PbSi2CGe2 (Cm)

This crystal was derived from SnSi2CGe2 (Cm; itself made from SiGe by substitution) by replacing Sn by Pb.

Method
r2SCAN: meta-GGA DFT (our DFT code), gave the structure
PET-OMat-S: machine-learned potential, relaxed for itself

Computing times, on virtual CPUs of a shared Intel Xeon (Granite Rapids) server
Method | k-points | One run
r2SCAN (our DFT code) | 9×5×9 | 3.2 min on 6 CPUs
r2SCAN (VASP) | 9×5×9 | not given
PET-OMat-S | n/a | under 1 s on 1 CPU
One run is the wall time to compute the 12-atom cell from scratch, at fixed geometry with those k-points, plus any analysis of its bands, orbitals and charges, which differs between methods.

A machine-learned potential finds that this structure, once disturbed, distorts and gains at least 8 meV per atom. The density of states is a broadened average over interpolated bands, and can be 20% or more from the value at the Fermi level itself. The formation energy's elemental references include diamond-cubic C.

Structure
The crystal is monoclinic (Cm). Its primitive cell in extended XYZ format, in Å:
12
Lattice="0 3.63 0 1.7764 0 -7.7348 -8.5609 -1.815 -0.0296" pbc="T T T"
C -0.11 0 -6.619
C -0.825 0 -1.848
Si -0.384 0 -0.036
Si -4.349 0 -5.291
Si -1.024 1.815 -6.596
Si -5.597 0 -1.193
Ge -5.642 0 -7.369
Ge -2.841 1.815 -5.035
Ge -5.967 0 -3.537
Ge -4.216 1.815 -0.751
Pb -2.143 1.815 -2.401
Pb 0.509 0 -3.947

Stability
At 0 K, PET-OMat-S finds it unstable, with imaginary vibration in a supercell of 24 atoms (down to 28i cm⁻¹). In r2SCAN it is unstable against its elements.

Properties
Formation energy (eV/atom): r2SCAN gives 0.449, PET-OMat-S gives 0.454
Volume per atom (Å³): r2SCAN gives 20.05, PET-OMat-S gives 20.60
Bulk modulus (GPa): PET-OMat-S gives 69
Density of states within 0.4 eV of E_F (states/eV per atom): r2SCAN gives 0.21

It has no band gap in r2SCAN.